Crystal record: Cs4CuNi3As4 (P1)

Cs4CuNi3As4 was built from CsCuAs (C2/m) by replacing 75% of the Cu by Ni in an ordered pattern.

Method
We optimised the atoms and lattice with plane-wave r2SCAN in our DFT code. We then ran the hybrid HSE06 (our DFT code) on the result. For comparison we relaxed it with PBEsol (our DFT code).

Computing times, on virtual CPUs of a shared AMD EPYC server
Method | k-points | One run
r2SCAN (our DFT code) | 5×5×5 | 3.2 min on 2 CPUs
r2SCAN (VASP) | 5×5×5 | not given
PBEsol (our DFT code) | 5×5×5 | 4 min on 1 CPU
r2SCAN+rVV10 (our DFT code) | 5×5×5 | 1.8 min on 2 CPUs
HSE06 (our DFT code) | 5×5×5 | 1.8 min on 12 CPUs
One run is the wall time to compute the 12-atom cell from scratch, at fixed geometry with those k-points, plus any analysis of its bands, orbitals and charges, which differs between methods.

The properties listed below are for a state with no moment on Ni. HSE06 tends to make a metal's bands too wide and its moments too large, so a GGA is often nearer to measurement. The density of states is a broadened average over interpolated bands, and can be 20% or more from the value at the Fermi level itself.

Structure
The crystal is triclinic (P1). Its primitive cell in POSCAR format:
Cs4CuNi3As4
1.0
2.051 2.0604 6.5931
-4.1017 -6.7628 0.0766
4.1052 -6.7651 0.0763
Ni Cu As Cs
3 1 4 4
Direct
0.424 0.5584 0.3439
0.4241 0.0558 0.8463
0.5692 0.4436 0.6591
0.5744 0.9468 0.1595
0.7212 0.2702 0.8976
0.7207 0.7585 0.4101
0.2818 0.7296 0.0887
0.2895 0.2387 0.594
0.1885 0.1985 0.1044
0.1938 0.702 0.6044
0.8039 0.7957 0.8953
0.8089 0.3023 0.3966

Properties
Formation energy (eV/atom): r2SCAN gives −0.431, PBEsol gives −0.324
Volume per atom (Å³): r2SCAN gives 30.61, PBEsol gives 29.23
Density of states within 0.4 eV of E_F (states/eV per atom): r2SCAN gives 0.59, HSE06 gives 0.37, PBEsol gives 0.60

It has no band gap in r2SCAN, and the states at the Fermi level are mainly As p and Ni d. It has none in HSE06 either.

Stability
At 0 K, the machine-learned potential PET-OMat-S finds no imaginary vibration at the zone centre.